Relaxed structures: CaS2O6

Sheets with different numbers of (0001) layers were taken from layered CaS2O6, stacked as in the bulk. Indices refer to the conventional cell of the ordered crystal (R3). Each sheet stands free in vacuum, and its atoms and in-plane lattice relaxed.

CaS2O6 (R3), relaxed in HSE06+D3 (VASP):
{"group": "R3", "cell": {"a": 5.61, "c": 17.031}, "sites": [["Ca", "3a", 0, 0, 0.0002], ["O", "9b", 0.0521, 0.5819, 0.4155], ["O", "9b", 0.0521, 0.4698, 0.2506], ["S", "3a", 0, 0, 0.604], ["S", "3a", 0, 0, 0.7287]]}

CaS2O6 (R3), relaxed in rVV10 (our DFT code):
{"group": "R3", "cell": {"a": 5.611, "c": 16.833}, "sites": [["Ca", "3a", 0, 0, 0.9999], ["O", "9b", 0.1262, 0.3799, 0.0862], ["O", "9b", 0.128, 0.7486, 0.9143], ["S", "3a", 0, 0, 0.2685], ["S", "3a", 0, 0, 0.3987]]}

CaS2O6 (R3), relaxed in LDA (SIESTA):
{"group": "R3", "cell": {"a": 5.496, "c": 15.984}, "sites": [["Ca", "3a", 0, 0, 0.9999], ["O", "9b", 0.0398, 0.5775, 0.4221], ["O", "9b", 0.0417, 0.4561, 0.2441], ["S", "3a", 0, 0, 0.5995], ["S", "3a", 0, 0, 0.7334]]}

A sheet of CaS2O6 (R3), 1 layer, relaxed in HSE06+D3 (VASP):
9
Lattice="5.6379 0 0 -2.819 4.8826 0 0 0 15.8926" pbc="T T F"
O 0.269 1.879 6.535
O -1.326 3.71 6.535
O 1.057 4.176 6.535
S 0 3.255 6.88
Ca 0 0 7.946
S 0 3.255 9.012
O -0.269 1.879 9.356
O 1.326 3.71 9.356
O -1.057 4.176 9.356

A sheet of CaS2O6 (R3), 1 layer, relaxed in rVV10 (our DFT code):
9
Lattice="5.6607 0 0 -2.8303 4.9023 0 0 0 15.8926" pbc="T T F"
O 0.27 1.857 6.493
O -1.357 3.74 6.493
O 1.087 4.207 6.493
S 0 3.268 6.847
Ca 0 0 7.946
S 0 3.268 9.045
O -0.27 1.857 9.399
O 1.357 3.74 9.399
O -1.087 4.207 9.399

A sheet of CaS2O6 (R3), 1 layer, relaxed in r2SCAN+D3(BJ) (our DFT code):
9
Lattice="5.6228 0 0 -2.8114 4.8695 0 0 0 15.8926" pbc="T T F"
O 0.286 1.86 6.523
O -1.344 3.692 6.523
O 1.058 4.188 6.523
S 0 3.246 6.872
Ca 0 0 7.946
S 0 3.246 9.02
O -0.286 1.86 9.369
O 1.344 3.692 9.369
O -1.058 4.188 9.369

A sheet of CaS2O6 (R3), 1 layer, relaxed in LDA (SIESTA):
9
Lattice="5.5393 0 0 -2.7696 4.7972 0 0 0 15.8926" pbc="T T F"
O 0.238 1.786 6.516
O -1.342 3.698 6.516
O 1.104 4.11 6.516
S 0 3.198 6.873
Ca 0 0 7.946
S 0 3.198 9.019
O -0.238 1.786 9.376
O 1.342 3.698 9.376
O -1.104 4.11 9.376

A sheet of CaS2O6 (R3), 2 layers, relaxed in HSE06+D3 (VASP):
18
Lattice="5.6239 0 0 -2.8119 4.8704 0 0 0 21.5038" pbc="T T F"
O 0.287 1.875 6.429
O -1.332 3.684 6.429
O 1.044 4.182 6.429
S 0 3.247 6.774
Ca 0 0 7.837
S 0 3.247 8.905
O -0.294 1.876 9.247
O 1.334 3.678 9.247
O -1.04 4.187 9.247
O 4.289 0.429 12.256
O 1.039 0.941 12.256
O 3.108 3.5 12.256
S 0 0 12.6
Ca 2.812 1.623 13.661
S 0 0 14.73
O 1.331 0.44 15.074
O 4.577 0.932 15.074
O 2.528 3.498 15.074

A sheet of CaS2O6 (R3), 2 layers, relaxed in rVV10 (our DFT code):
18
Lattice="5.6364 0 0 -2.8182 4.8813 0 0 0 21.5038" pbc="T T F"
O 0.302 1.849 6.482
O -1.368 3.695 6.482
O 1.066 4.218 6.482
S 0 3.254 6.836
Ca 0 0 7.932
S 0 3.254 9.031
O -0.329 1.854 9.381
O 1.377 3.669 9.381
O -1.048 4.239 9.381
O 4.263 0.427 12.121
O 1.056 0.976 12.121
O 3.135 3.479 12.121
S 0 0 12.473
Ca 2.818 1.627 13.568
S 0 0 14.669
O 1.368 0.442 15.021
O 4.57 0.963 15.021
O 2.517 3.476 15.021

A sheet of CaS2O6 (R3), 2 layers, relaxed in r2SCAN+D3(BJ) (our DFT code):
18
Lattice="5.6036 0 0 -2.8018 4.8528 0 0 0 21.5038" pbc="T T F"
O 0.307 1.853 6.52
O -1.351 3.66 6.52
O 1.044 4.192 6.52
S 0 3.235 6.869
Ca 0 0 7.941
S 0 3.235 9.015
O -0.33 1.857 9.361
O 1.358 3.638 9.361
O -1.028 4.21 9.361
O 4.248 0.412 12.142
O 1.035 0.968 12.142
O 3.123 3.473 12.142
S 0 0 12.488
Ca 2.802 1.618 13.558
S 0 0 14.635
O 1.351 0.426 14.983
O 4.559 0.956 14.983
O 2.496 3.47 14.983

A sheet of CaS2O6 (R3), 2 layers, relaxed in LDA (SIESTA):
18
Lattice="5.5163 0 0 -2.7581 4.7772 0 0 0 21.5038" pbc="T T F"
O 0.274 1.78 6.658
O -1.354 3.65 6.658
O 1.08 4.125 6.658
S 0 3.185 7.015
Ca 0 0 8.087
S 0 3.185 9.157
O -0.335 1.792 9.509
O 1.374 3.591 9.509
O -1.039 4.172 9.509
O 4.156 0.447 11.992
O 1.068 0.955 11.992
O 3.051 3.375 11.992
S 0 0 12.346
Ca 2.758 1.592 13.415
S 0 0 14.49
O 1.353 0.468 14.846
O 4.434 0.937 14.846
O 2.487 3.372 14.846
